Relaxed structures: BaYF5

One point defect at a time was put into BaYF5: Y vacancy; Ba vacancy. The perfect cell has 28 atoms. Its lattice was held, and the atoms relaxed.

BaYF5 (P4/mmm), relaxed in r2SCAN (VASP):
{"group": "P4/mmm", "cell": {"a": 3.858, "c": 6.614}, "sites": [["Ba", "1a", 0, 0, 0], ["F", "1c", 0.5, 0.5, 0], ["F", "4i", 0, 0.5, 0.3129], ["Y", "1d", 0.5, 0.5, 0.5]]}

A neutral Y vacancy in BaYF5 (P4/mmm), 28-atom cell, spin-polarized, relaxed in r2SCAN (VASP):
{"group": "I4/mmm", "cell": {"a": 7.716, "c": 13.229}, "sites": [["Ba", "8f", 0.25, 0.25, 0.25], ["F", "4d", 0, 0.5, 0.25], ["F", "4e", 0, 0, 0.2449], ["F", "16n", 0, 0.2458, 0.0947], ["F", "16n", 0, 0.2751, 0.3934], ["Y", "2a", 0, 0, 0], ["Y", "4c", 0, 0.5, 0]]}

A neutral Y vacancy in BaYF5 (P4/mmm), 28-atom cell, spin-polarized, relaxed in PBEsol (GPAW):
{"group": "I4/mmm", "cell": {"a": 7.663, "c": 13.198}, "sites": [["Ba", "8f", 0.25, 0.25, 0.25], ["F", "4d", 0, 0.5, 0.25], ["F", "4e", 0, 0, 0.2555], ["F", "16n", 0, 0.2459, 0.4059], ["F", "16n", 0, 0.274, 0.1051], ["Y", "2b", 0, 0, 0.5], ["Y", "4c", 0, 0.5, 0]]}

A neutral Ba vacancy in BaYF5 (P4/mmm), 28-atom cell, spin-polarized, relaxed in r2SCAN (VASP):
{"group": "I4/mmm", "cell": {"a": 7.716, "c": 13.229}, "sites": [["Ba", "2b", 0, 0, 0.5], ["Ba", "4c", 0, 0.5, 0], ["F", "8h", 0.2358, 0.2358, 0.5], ["F", "16n", 0, 0.243, 0.3463], ["F", "16n", 0, 0.264, 0.1597], ["Y", "8f", 0.25, 0.25, 0.25]]}

A neutral Ba vacancy in BaYF5 (P4/mmm), 28-atom cell, spin-polarized, relaxed in PBEsol (GPAW):
{"group": "I4/mmm", "cell": {"a": 7.663, "c": 13.198}, "sites": [["Ba", "2b", 0, 0, 0.5], ["Ba", "4c", 0, 0.5, 0], ["F", "8h", 0.2414, 0.2414, 0.5], ["F", "16n", 0, 0.244, 0.3463], ["F", "16n", 0, 0.2635, 0.1616], ["Y", "8f", 0.25, 0.25, 0.25]]}
